Relaxed structures: RuIr2NbO8

Biaxial strain was applied to RuIr2NbO8 in the (001) plane. Positive strain is tensile. Indices refer to the conventional cell of the ordered crystal (Cmm2). On the tetragonal axes of the simpler crystal in which Nb and Ru aren't told apart, (001) is of the type {001}. The atoms and the rest of the lattice relaxed, so that the only stress is the imposed one.

RuIr2NbO8 (Cmm2), -1% biaxial strain in the (001) plane, relaxed in PBEsol (VASP):
{"group": "Cmm2", "cell": {"a": 6.379, "b": 6.497, "c": 6.228}, "sites": [["Ir", "2a", 0, 0, 0.9973], ["Ir", "2b", 0, 0.5, 0.7475], ["Nb", "2b", 0, 0.5, 0.2602], ["O", "4d", 0.1904, 0, 0.2506], ["O", "4d", 0.1933, 0, 0.747], ["O", "4e", 0, 0.2975, 0.4926], ["O", "4e", 0, 0.3075, 0.0053], ["Ru", "2a", 0, 0, 0.5041]]}

RuIr2NbO8 (Cmm2), -0.5% biaxial strain in the (001) plane, relaxed in PBEsol (VASP):
{"group": "Cmm2", "cell": {"a": 6.411, "b": 6.529, "c": 6.197}, "sites": [["Ir", "2a", 0, 0, 0.9973], ["Ir", "2b", 0, 0.5, 0.7471], ["Nb", "2b", 0, 0.5, 0.2611], ["O", "4d", 0.1911, 0, 0.2507], ["O", "4d", 0.194, 0, 0.7469], ["O", "4e", 0, 0.2963, 0.4922], ["O", "4e", 0, 0.307, 0.0055], ["Ru", "2a", 0, 0, 0.504]]}

RuIr2NbO8 (Cmm2), +0.5% biaxial strain in the (001) plane, relaxed in PBEsol (VASP):
{"group": "Cmm2", "cell": {"a": 6.475, "b": 6.595, "c": 6.135}, "sites": [["Ir", "2a", 0, 0, 0.0026], ["Ir", "2b", 0, 0.5, 0.2536], ["Nb", "2b", 0, 0.5, 0.7375], ["O", "4d", 0.1924, 0, 0.7491], ["O", "4d", 0.1955, 0, 0.2534], ["O", "4e", 0, 0.2942, 0.5084], ["O", "4e", 0, 0.3059, 0.9941], ["Ru", "2a", 0, 0, 0.4962]]}

RuIr2NbO8 (Cmm2), +1% biaxial strain in the (001) plane, relaxed in PBEsol (VASP):
{"group": "Cmm2", "cell": {"a": 6.508, "b": 6.628, "c": 6.104}, "sites": [["Ir", "2a", 0, 0, 0.9974], ["Ir", "2b", 0, 0.5, 0.746], ["Nb", "2b", 0, 0.5, 0.2628], ["O", "4d", 0.1931, 0, 0.2511], ["O", "4d", 0.1962, 0, 0.7464], ["O", "4e", 0, 0.2934, 0.4913], ["O", "4e", 0, 0.3053, 0.0061], ["Ru", "2a", 0, 0, 0.5038]]}

RuIr2NbO8 (Cmm2), +1% biaxial strain in the (001) plane, other dimensions held, relaxed in PBEsol (VASP):
{"group": "Cmm2", "cell": {"a": 6.508, "b": 6.628, "c": 6.166}, "sites": [["Ir", "2a", 0, 0, 0.9975], ["Ir", "2b", 0, 0.5, 0.7466], ["Nb", "2b", 0, 0.5, 0.262], ["O", "4d", 0.1922, 0, 0.251], ["O", "4d", 0.1951, 0, 0.7467], ["O", "4e", 0, 0.2949, 0.4912], ["O", "4e", 0, 0.306, 0.0062], ["Ru", "2a", 0, 0, 0.5037]]}
